Monoclinic Cd7SSe2Te4 from first principles

The starting structure is that of CdTe (F-43m), with 2/7 of the Te replaced by Se and 1/7 of the Te replaced by S in one ordered arrangement.

Method
VASP relaxed the cell in PBE, with PBE PAW potentials (S, Se, Cd, Te), a 450 eV cutoff, Gaussian smearing of 0.02 eV. That geometry also served for the hybrid PBE0 (VASP). A copy was also relaxed with the machine-learned potential SevenNet-0.

Computing times, on virtual CPUs of a shared server
Method | k-points | One run
PBE (VASP) | 6×5×6 | 4.1 min on 8 CPUs
PBE0 (VASP) | 3×3×3 | 19 min on 16 CPUs
SevenNet-0 | n/a | under 1 s on 1 CPU
One run is the wall time to compute the 14-atom cell from scratch, at fixed geometry with those k-points, plus any analysis of its bands, orbitals and charges, which differs between methods.

Spin-orbit coupling is left out of the properties listed below, though the crystal holds Te. The formation energy's elemental references include the S8 molecule.

Structure
data_Cd7SSe2Te4
_symmetry_space_group_name_H-M 'Cm'
_symmetry_Int_Tables_number 8
_cell_length_a 32.384
_cell_length_b 4.528
_cell_length_c 6.375
_cell_angle_alpha 90
_cell_angle_beta 101.33
_cell_angle_gamma 90
loop_
_atom_site_label
_atom_site_fract_x
_atom_site_fract_y
_atom_site_fract_z
S1 0.7828 0 0.5328
Se1 0.4999 0 0.2462
Se2 0.2191 0 0.9701
Cd1 0.9991 0 0.0131
Cd2 0.4303 0 0.4146
Cd3 0.8492 0 0.8325
Cd4 0.2828 0 0.3172
Cd5 0.7203 0 0.7342
Cd6 0.1484 0 0.1307
Cd7 0.5699 0 0.5532
Te1 0.9266 0 0.6783
Te2 0.3531 0 0.1062
Te3 0.647 0 0.3987
Te4 0.0716 0 0.8221

Properties
Property | PBE | PBE0 | SevenNet-0
Band gap (eV) | 0.36 | 1.78 | n/a
Formation energy (eV/atom) | −0.515 | n/a | −0.537
Volume per atom (Å³) | 32.73 | n/a | 32.90
Bulk modulus (GPa) | n/a | n/a | 36

In PBE the valence edge is mainly Te p; the conduction edge is mainly Cd s and Te s.

Stability
At 0 K, SevenNet-0 finds no imaginary vibration in a supercell of 56 atoms.